Relaxed structures: CaN2

Films of CaN2 with (100) faces were cut to different thicknesses. Each has the bulk's composition, and bare surfaces. The in-plane lattice was held at the bulk's, and all atoms relaxed.

The (100) surface of CaN2 (I4/mmm), 3.5 Å film, relaxed in r2SCAN (VASP):
6
Lattice="5.9679 0 0 0 3.5782 0 0 0 14.7715" pbc="T T F"
N 0.619 1.789 6.438
N 5.348 1.789 6.438
Ca 2.984 1.789 6.784
Ca 0 0 7.988
N 2.364 0 8.334
N 3.603 0 8.334

The (100) surface of CaN2 (I4/mmm), 3.5 Å film, relaxed in PBEsol (GPAW):
6
Lattice="5.9085 0 0 0 3.5467 0 0 0 14.7715" pbc="T T F"
N 0.618 1.773 6.447
N 5.291 1.773 6.447
Ca 2.954 1.773 6.787
Ca 0 0 7.985
N 2.336 0 8.324
N 3.572 0 8.324

The (100) surface of CaN2 (I4/mmm), 5.3 Å film, relaxed in r2SCAN (VASP):
9
Lattice="5.9679 0 0 0 3.5782 0 0 0 16.5429" pbc="T T F"
N 0.596 1.789 6.354
N 5.372 1.789 6.354
Ca 2.984 1.789 6.765
Ca 0 0 8.271
N 2.3 0 8.271
N 3.667 0 8.271
Ca 2.984 1.789 9.778
N 0.596 1.789 10.189
N 5.372 1.789 10.189

The (100) surface of CaN2 (I4/mmm), 7.1 Å film, relaxed in r2SCAN (VASP):
12
Lattice="5.9679 0 0 0 3.5782 0 0 0 18.3144" pbc="T T F"
N 0.598 1.789 6.379
N 5.37 1.789 6.379
Ca 2.984 1.789 6.706
N 2.333 0 8.208
N 3.635 0 8.208
Ca 0 0 8.275
Ca 2.984 1.789 10.04
N 0.651 1.789 10.106
N 5.317 1.789 10.106
Ca 0 0 11.608
N 2.386 0 11.936
N 3.582 0 11.936

The (100) surface of CaN2 (I4/mmm), 8.9 Å film, relaxed in r2SCAN (VASP):
15
Lattice="5.9679 0 0 0 3.5782 0 0 0 20.0859" pbc="T T F"
N 0.6 1.789 6.361
N 5.368 1.789 6.361
Ca 2.984 1.789 6.747
Ca 0 0 8.196
N 2.33 0 8.247
N 3.638 0 8.247
N 0.615 1.789 10.043
Ca 2.984 1.789 10.043
N 5.353 1.789 10.043
N 2.33 0 11.839
N 3.638 0 11.839
Ca 0 0 11.89
Ca 2.984 1.789 13.338
N 0.6 1.789 13.725
N 5.368 1.789 13.725
